IrSb3Se3S5 (Cm)

IrSb3Se3S5 was modelled from RhSb3S8 (R-3m) by replacing 37.5% of the S by Se in an ordered pattern, then replacing Rh by Ir.

Method
r2SCAN+rVV10: meta-GGA DFT (VASP), gave the structure
HSE06: hybrid DFT (VASP), at the r2SCAN+rVV10 geometry

Computing times, on virtual CPUs of a shared Intel Xeon server
Method | k-points | One run
r2SCAN+rVV10 (VASP) | 5×5×5 | 3.1 min on 16 CPUs
rSCAN (VASP) | 5×5×5 | 6.1 min on 2 CPUs
r2SCAN-L (VASP) | 5×5×5 | 3 min on 4 CPUs
HSE06 (VASP) | 6×6×6 | 59 min on 16 CPUs
One run is the wall time to compute the 12-atom cell from scratch, at fixed geometry with those k-points, plus any analysis of its bands, orbitals and charges, which differs between methods. HSE06 (VASP) takes its exact exchange from every second k-point along each axis.

The formation energy's elemental references include the S8 molecule. HSE06 tends to make a metal's bands too wide and its moments too large, so a GGA is often nearer to measurement. The density of states is a broadened average over interpolated bands, and can be 20% or more from the value at the Fermi level itself.

Properties
Property | Method and value
Formation energy (eV/atom) | r2SCAN+rVV10 gives −0.318
Volume per atom (Å³) | r2SCAN+rVV10 gives 23.39
Density of states within 0.4 eV of E_F (states/eV per atom) | r2SCAN+rVV10 gives 0.39, HSE06 gives 0.34

It has no band gap in r2SCAN+rVV10. It has none in HSE06 either.

Structure
The crystal is monoclinic (Cm). Its primitive cell in extended XYZ format, in Å:
12
Lattice="3.6922 2.1067 5.9222 -3.6922 2.1067 5.9222 0 -4.2987 5.9549" pbc="T T T"
Se 0 -0.044 4.194
Se 0 -0.046 13.567
Se 0 -2.303 7.479
S -1.993 1.118 7.293
S 1.994 -1.218 10.49
S 0 2.246 10.443
S 1.993 1.118 7.293
S -1.994 -1.218 10.49
Ir 0 4.199 11.842
Sb 0 -2.194 11.864
Sb 1.833 1.021 11.843
Sb -1.833 1.021 11.843